Relaxed structures: Cd3ZnS2Se2

In Cd3ZnS2Se2, one Cd atom in 12 (site 3 of 3) was replaced by Ga or In. All runs used one cell of 32 atoms, in which the atoms and the lattice relaxed.

Cd3ZnS2Se2 (Pm), relaxed in PBE (VASP):
{"group": "Pm", "cell": {"a": 7.283, "b": 4.201, "c": 7.306, "beta": 109.62}, "sites": [["Cd", "1a", 0.5085, 0, 0.5017], ["Cd", "1a", 0.9938, 0, 0.0005], ["Cd", "1b", 0.5093, 0.5, 0.0042], ["S", "1a", 0.623, 0, 0.874], ["S", "1b", 0.6416, 0.5, 0.3798], ["Se", "1a", 0.1148, 0, 0.3875], ["Se", "1b", 0.1208, 0.5, 0.8568], ["Zn", "1b", 0.9881, 0.5, 0.4954]]}

Ga substituting for Cd (site 3 of 3) in Cd3ZnS2Se2 (Pm), 1 in 12, relaxed in PBE (VASP) (doubtful):
32
Lattice="4.8591 0 6.8659 -7.2923 8.3905 0.0026 -7.2923 -8.3905 0.0026" pbc="T T T"
Cd -7.341 -4.174 0.007
Cd -3.575 -2.095 0.003
Cd -7.341 0 0.008
Cd -3.575 2.095 0.003
Cd -7.341 4.174 0.007
Cd -10.891 -2.08 0.066
Cd -10.891 2.08 0.066
S -3.526 -2.1 2.591
S -3.526 2.1 2.591
Se -7.413 -4.18 2.667
S -10.877 -2.003 2.68
Se -7.39 0 2.671
Se -0.043 0 2.66
S -10.877 2.003 2.68
Se -7.413 4.18 2.667
Cd -4.822 -4.188 3.445
Zn -8.586 -2.078 3.423
Zn -1.288 -2.101 3.39
Ga -12.114 0 3.444
Cd -4.793 0 3.439
Zn -8.586 2.078 3.423
Zn -1.288 2.101 3.39
Cd -4.822 4.188 3.445
Se -8.494 -2.109 5.905
Se -1.191 -2.087 5.876
S 2.445 0 5.862
Se -8.494 2.109 5.905
Se -1.191 2.087 5.876
S -4.876 -4.174 6.014
S -4.873 0 6.009
S -4.876 4.174 6.014
Cd 4.815 0 6.853

In substituting for Cd (site 3 of 3) in Cd3ZnS2Se2 (Pm), 1 in 12, relaxed in PBE (VASP):
32
Lattice="4.8766 0 6.8816 -7.3349 8.4268 0.0141 -7.3349 -8.4268 0.0141" pbc="T T T"
Cd -7.381 -4.211 0.016
Cd -10.927 -2.112 0.04
Cd -3.623 -2.12 0.046
Cd -7.382 0 0.019
Cd -10.927 2.112 0.04
Cd -3.623 2.12 0.046
Cd -7.381 4.211 0.016
S -10.855 -2.127 2.646
S -3.584 -2.114 2.632
Se -0.202 0 2.639
S -10.855 2.127 2.646
S -3.584 2.114 2.632
Se -7.443 -4.227 2.685
Se -7.434 0 2.69
Se -7.443 4.227 2.685
Zn -8.596 -2.113 3.439
Zn -1.344 -2.13 3.417
In -12.212 0 3.446
Zn -8.596 2.113 3.439
Zn -1.344 2.13 3.417
Cd -4.853 -4.211 3.468
Cd -4.839 0 3.468
Cd -4.853 4.211 3.468
Se -8.537 -2.114 5.931
Se -1.221 -2.105 5.909
Se -8.537 2.114 5.931
Se -1.221 2.105 5.909
S -4.904 -4.224 6.036
S -4.905 0 6.039
S 2.426 0 6.022
S -4.904 4.224 6.036
Cd 4.847 0 6.852
